MnFePt6 (I4/mmm)

This crystal was modelled from MnFeNi6 (Fm-3m; itself made from Ni3Fe by substitution) by replacing Ni by Pt.

Structure relaxed by PBEsol in the program VASP. Also run on that structure: r2SCAN (our DFT code). Relaxed separately: the machine-learned potential MACE-MPA-0.

Computing times, on virtual CPUs of a shared Intel Xeon (Granite Rapids) server
Method | k-points | One run
PBEsol (VASP) | 6×6×5 | not given
r2SCAN (our DFT code) | 6×6×5 | 82 s on 6 CPUs
MACE-MPA-0 | n/a | under 1 s on 1 CPU
One run is the wall time to compute the 16-atom cell from scratch, at fixed geometry with those k-points, plus any analysis of its bands, orbitals and charges, which differs between methods.

The relaxed crystal lies within 0.1 Å of the higher symmetry Fm-3m. In a test of crystals so near a higher symmetry, about one in twenty had stopped over 1 meV per atom short of its minimum. The density of states is a broadened average over interpolated bands, and can be 20% or more from the value at the Fermi level itself. The formation energy's elemental references include antiferromagnetic fcc Mn. Bulk MnFePt6 was computed with one antiparallel order, which can lower its symmetry. At its relaxed geometry under PBEsol, the parallel order ends about 25 meV per magnetic atom higher, and no other order was tried.

Property | Method and value
Formation energy (eV/atom) | PBEsol gives −0.254, MACE-MPA-0 gives −0.291
Volume per atom (Å³) | PBEsol gives 14.39, MACE-MPA-0 gives 15.09
Bulk modulus (GPa) | MACE-MPA-0 gives 244
Density of states within 0.4 eV of E_F (states/eV per atom) | PBEsol gives 0.92, r2SCAN gives 0.73

It has no band gap in PBEsol, and the states at the Fermi level are mainly Pt d.

At 0 K, MACE-MPA-0 finds no imaginary vibration in a supercell of 64 atoms.

Tetragonal, I4/mmm (No. 139), with a = 5.468 Å, c = 7.701 Å
Mn 2a (0, 0, 0)
Fe 2b (0, 0, 1/2)
Pt 4c (0, 1/2, 0), 8f (1/4, 1/4, 1/4)